Li4V3Co3O12 (F222)

The starting structure is that of Li4Cr3Mn3O12 (F222), with Mn replaced by V, and Cr replaced by Co.

VASP relaxed the atoms and the lattice in PBE+U, with PBE PAW potentials (Li_sv, O, V_pv, Co), a 520 eV cutoff, Gaussian smearing of 0.05 eV, U = 3.25 eV on V d, U = 3.32 eV on Co d and 5×5×5 k-points along the computed cell's own vectors. r2SCAN was run once at that geometry, with no U, from the same starting spins. The spins are collinear and spin–orbit coupling is left out, so no moment has an orbital part. An atom's moment is the part within a sphere round it, so the atoms' moments needn't add up to the cell's. In a test, such moments on V to Ni lay typically 0.2 to 0.4 μB from measured ordered moments. In a test, a search of spin orders like the one below ended with antiparallel spins for three in four known antiferromagnets, and with parallel ones for seven in eight ferromagnets.

Computing times, on virtual CPUs of a shared server
Method | k-points | Work | Runs | Total CPU time
PBE+U (VASP) | 5×5×5 | 1 cell of 22 atoms, relaxed | 19 | 31 h
r2SCAN (VASP) | 5×5×5 | 1 cell of 22 atoms, fixed geometry | 1 | 5.4 h
A total includes any relaxation, mostly from another method's geometry, and further runs for band edges, spin states, other properties or references, whose cells and meshes can differ.

A machine-learned potential finds that the relaxed structure, once disturbed, distorts and gains about 8 meV per atom or more. The PBE+U formation energy is against the pure elements, each relaxed by the same method but with no U on V or Co. It includes the fitted corrections of Wang et al. (2021) that the Materials Project uses: −0.687 eV for each O, −1.700 eV for each V and −1.638 eV for each Co. In a test on known compounds, such values lay typically 0.05 eV per atom from measured enthalpies, and over 0.18 in one case of ten. It doesn't show whether the crystal is stable against other compounds.

The crystal is orthorhombic, F222 (No. 22), with a = 5.621 Å, b = 8.886 Å, c = 16.932 Å. These and the sites are of the conventional cell, and the computed one has 22 atoms.

Element | Site | Position | Spin moment in PBE+U (μB) | Spin moment in r2SCAN (μB)
Li | 8g | 0, 0, 0.1706 | 0.00 | 0.00
Li | 8h | 1/4, 1/4, 0.5812 | 0.00 | 0.00
O | 8f | 0, 0.2088, 0 | 0.00 | 0.01
O | 16k | 0.0134, 0.2225, 0.6684 | 0.01 | 0.03
O | 16k | 0.2478, 0.0134, 0.0881 | 0.01 | 0.01
O | 8i | 1/4, 0.0303, 3/4 | −0.08 | −0.03
V | 4a | 0, 0, 0 | 1.05 | 1.03
V | 8g | 0, 0, 0.3374 | 1.03 | 0.95
Co | 8h | 1/4, 1/4, 0.0884 | 2.60 | 2.53
Co | 4d | 1/4, 1/4, 3/4 | 1.58 | 1.67

Property | Method and value
Net spin moment of the 22-atom cell | PBE+U gives 10.00 μB, r2SCAN gives 10.00 μB
Formation energy | PBE+U gives −2.025 eV/atom
Volume | PBE+U gives 9.61 Å³ per atom

In PBE+U the state given has parallel spins, and a gap at the computed k-points. Its spins started with sizes of 3 μB on V and 4 μB on Co. The crystal was first relaxed from a start with parallel spins, and two other patterns of signs were then tried at that geometry. The first state is the one given. The nearest other had antiparallel spins that don't cancel, with a net moment of 2.09 μB for this cell, and lay 64 meV per atom of Co or V above it. An order that wasn't tried may lie lower. The same was done from low starting moments on Co, which ended 45 meV per atom higher, with up to 0.8 μB on Co. The relaxation kept the symmetry of the atoms and their starting spins. Any distortions of under 0.02 Å were then averaged out.